Relaxed structures from a DFT study of interstitial Si in Y2O3 (Ia-3)

They can include metastable forms and reference structures, such as a clean host or a free molecule. Learned potentials proposed many of the starting structures, and made any amorphous part.

A periodic cell (O48SiY32, charge +1, atomic moments summing to 0.6 μB), relaxed in r2SCAN:
81
Lattice="0 0 -10.6087 0 10.6087 0 10.6087 0 0" pbc="T T T"
Y 2.627 2.978 -10.566
Y 5.265 5.338 -10.599
Y 7.948 7.631 -10.599
Y 2.677 8.304 -10.582
O 3.905 1.397 -9.604
O 6.755 3.978 -9.571
O 9.162 9.253 -9.555
O 1.471 6.741 -9.535
O 9.338 1.723 -9.34
O 1.014 3.913 -9.262
O 6.354 6.805 -9.22
O 4.363 9.074 -9.248
O 6.654 1.045 -9.11
O 3.902 4.272 -9.107
O 9.213 6.333 -9.111
O 1.524 9.515 -8.776
Y 5.337 2.705 -8.314
Y 10.538 7.864 -8.226
Y 8.334 0.051 -7.955
Si 0.794 0.242 -8.035
Y 7.575 5.33 -7.952
Y 2.304 5.306 -7.945
Y 3.465 10.59 -7.935
Y 10.422 2.855 -7.766
Y 5.366 7.917 -7.565
O 9.19 4.359 -6.77
O 3.92 6.341 -6.781
O 6.724 9.586 -6.785
O 6.351 3.834 -6.678
O 1.047 6.757 -6.65
O 1.627 0.499 -6.603
O 4.349 1.53 -6.644
O 9.554 9.059 -6.589
O 1.439 3.8 -6.409
O 9.18 1.446 -6.333
O 6.796 6.676 -6.311
O 3.955 9.187 -6.28
Y 2.67 2.284 -5.286
Y 7.948 3.027 -5.284
Y 0.021 5.292 -5.261
Y 5.28 5.299 -5.293
Y 2.656 7.641 -5.287
Y 7.957 8.271 -5.265
Y 5.373 10.605 -5.239
Y 10.522 10.594 -5.147
O 3.772 3.912 -4.271
O 6.828 1.394 -4.25
O 9.15 6.683 -4.238
O 1.482 9.225 -4.172
O 1.041 1.515 -3.931
O 9.546 3.832 -3.923
O 4.258 6.797 -3.913
O 6.359 9.114 -3.895
O 3.93 1.041 -3.796
O 6.658 4.273 -3.797
O 1.392 6.347 -3.792
O 9.221 9.533 -3.728
Y 5.283 2.667 -2.992
Y 0.02 7.944 -2.942
Y 8.272 5.34 -2.653
Y 2.315 0.013 -2.616
Y 7.599 0.004 -2.644
Y 2.997 5.305 -2.639
Y 0.002 2.719 -2.324
Y 5.292 7.959 -2.302
O 9.205 1.109 -1.55
O 1.383 4.282 -1.489
O 6.656 6.365 -1.477
O 3.919 9.563 -1.478
O 6.312 1.482 -1.421
O 4.252 3.817 -1.363
O 9.537 6.832 -1.365
O 1.023 9.162 -1.26
O 1.456 1.407 -1.057
O 9.109 3.987 -1.072
O 3.773 6.709 -1.026
O 6.819 9.235 -1.046
Y 10.482 0.132 -0.093
Y 7.853 2.423 -0.083
Y 5.356 0.011 -0.041
Y 0.007 5.358 -0.038

A periodic cell (O48SiY32, charge -1, atomic moments summing to 0.6 μB), relaxed in r2SCAN:
81
Lattice="0 0 -10.6087 0 10.6087 0 10.6087 0 0" pbc="T T T"
Y 2.659 3.058 -10.568
Y 10.579 5.365 -10.569
Y 7.904 2.307 -10.539
Y 10.6 10.577 -10.499
O 3.8 1.422 -9.559
O 6.759 3.965 -9.576
O 1.439 6.749 -9.6
O 9.103 9.219 -9.546
O 6.31 6.858 -9.282
O 4.243 9.169 -9.261
O 9.57 1.528 -9.207
O 1.013 3.855 -9.238
O 3.939 4.324 -9.156
O 6.625 1.068 -9.129
O 9.185 6.411 -9.122
O 1.377 9.549 -9.062
Y 5.264 2.694 -8.307
Y 10.572 7.987 -8.265
Y 2.355 5.404 -8.025
Y 7.563 5.358 -7.977
Y 8.22 10.589 -7.993
Y 2.959 0.048 -7.949
Y 5.276 8.008 -7.642
Y 10.578 2.706 -7.549
O 9.183 4.362 -6.892
O 1.34 1.055 -6.762
O 3.927 6.428 -6.803
O 6.627 9.579 -6.798
O 4.226 1.539 -6.694
O 6.261 3.888 -6.719
O 1.066 6.874 -6.704
O 9.516 9.153 -6.652
O 8.916 1.357 -6.529
O 1.679 4.053 -6.528
O 6.766 6.731 -6.367
O 3.768 9.273 -6.382
Y 7.855 2.935 -5.404
Y 0.051 5.358 -5.391
Y 5.231 0.021 -5.3
Y 10.425 0.136 -5.252
Y 2.632 2.419 -5.348
Y 5.285 5.369 -5.309
Y 2.627 7.697 -5.305
Y 7.917 8.313 -5.297
Si 10.468 2.89 -4.406
O 6.596 1.434 -4.34
O 3.82 3.99 -4.269
O 9.106 6.652 -4.28
O 1.428 9.333 -4.268
O 4.238 6.857 -3.931
O 6.331 9.185 -3.936
O 3.85 1.091 -3.818
O 1.077 1.624 -3.801
O 9.238 1.823 -3.78
O 6.72 4.283 -3.841
O 1.375 6.449 -3.839
O 9.181 9.507 -3.802
Y 5.263 2.696 -3.026
Y 10.589 7.989 -3.004
Y 7.702 0.205 -2.753
Y 2.914 5.319 -2.671
Y 8.286 5.344 -2.66
Y 2.282 0.035 -2.644
Y 5.304 8.026 -2.333
Y 10.566 2.572 -1.886
O 6.682 6.385 -1.549
O 3.9 9.602 -1.523
O 6.334 1.567 -1.404
O 4.232 3.857 -1.398
O 1.377 4.31 -1.375
O 9.538 6.822 -1.391
O 1.028 9.132 -1.368
O 9.158 0.924 -1.232
O 3.792 6.718 -1.061
O 6.781 9.293 -1.065
O 9.056 3.95 -1.032
O 1.524 1.343 -0.919
Y 5.284 0.043 -0.051
Y 5.298 5.342 -0.054
Y 7.933 7.675 -0.038
Y 2.64 8.331 -0.013

A periodic cell (O48SiY32, charge -1, atomic moments summing to 0.6 μB), relaxed in r2SCAN:
81
Lattice="0 0 -10.6087 0 10.6087 0 10.6087 0 0" pbc="T T T"
Y 5.378 0.02 -10.605
Y 0.184 0.136 -10.557
Y 2.691 8.313 -10.602
Si 0.14 2.89 -9.709
O 4.013 1.433 -9.646
O 6.788 3.988 -9.573
O 1.501 6.652 -9.585
O 9.181 9.333 -9.572
O 6.37 6.857 -9.236
O 4.277 9.183 -9.24
O 6.758 1.088 -9.124
O 9.532 1.622 -9.104
O 1.371 1.824 -9.083
O 3.889 4.282 -9.143
O 9.233 6.451 -9.142
O 1.428 9.508 -9.107
Y 5.346 2.694 -8.33
Y 0.02 7.99 -8.309
Y 2.907 0.205 -8.057
Y 2.323 5.345 -7.964
Y 7.694 5.32 -7.976
Y 8.327 0.033 -7.948
Y 5.305 8.027 -7.637
Y 0.042 2.572 -7.189
O 3.926 6.388 -6.854
O 6.709 9.603 -6.826
O 4.274 1.565 -6.708
O 6.376 3.858 -6.702
O 9.23 4.31 -6.68
O 1.069 6.822 -6.696
O 9.581 9.131 -6.672
O 1.452 0.927 -6.536
O 6.817 6.719 -6.366
O 3.828 9.294 -6.367
O 1.554 3.95 -6.336
O 9.084 1.342 -6.222
Y 5.325 0.044 -5.354
Y 5.31 5.343 -5.359
Y 7.949 3.058 -5.265
Y 0.029 5.365 -5.266
Y 2.676 7.675 -5.342
Y 7.969 8.331 -5.317
Y 2.705 2.308 -5.235
Y 0.009 10.577 -5.194
O 6.809 1.422 -4.255
O 3.851 3.966 -4.271
O 9.169 6.749 -4.296
O 1.506 9.219 -4.242
O 4.298 6.858 -3.978
O 6.366 9.17 -3.956
O 1.039 1.529 -3.902
O 9.596 3.855 -3.935
O 6.67 4.324 -3.853
O 3.984 1.07 -3.823
O 1.424 6.408 -3.82
O 9.233 9.548 -3.758
Y 5.346 2.695 -3.002
Y 0.038 7.986 -2.962
Y 3.046 5.357 -2.672
Y 8.255 5.404 -2.721
Y 2.389 10.591 -2.689
Y 7.651 0.049 -2.645
Y 5.333 8.007 -2.338
Y 0.031 2.707 -2.245
O 1.424 4.364 -1.588
O 9.27 1.055 -1.458
O 6.682 6.426 -1.5
O 3.981 9.578 -1.493
O 6.383 1.54 -1.39
O 4.348 3.886 -1.413
O 9.543 6.875 -1.399
O 1.093 9.154 -1.348
O 1.693 1.359 -1.224
O 8.929 4.052 -1.223
O 3.843 6.73 -1.062
O 6.842 9.273 -1.08
Y 2.752 2.936 -0.098
Y 10.555 5.358 -0.086
Y 7.978 2.418 -0.043
Y 5.323 5.368 -0.003
Y 7.981 7.697 -0.002
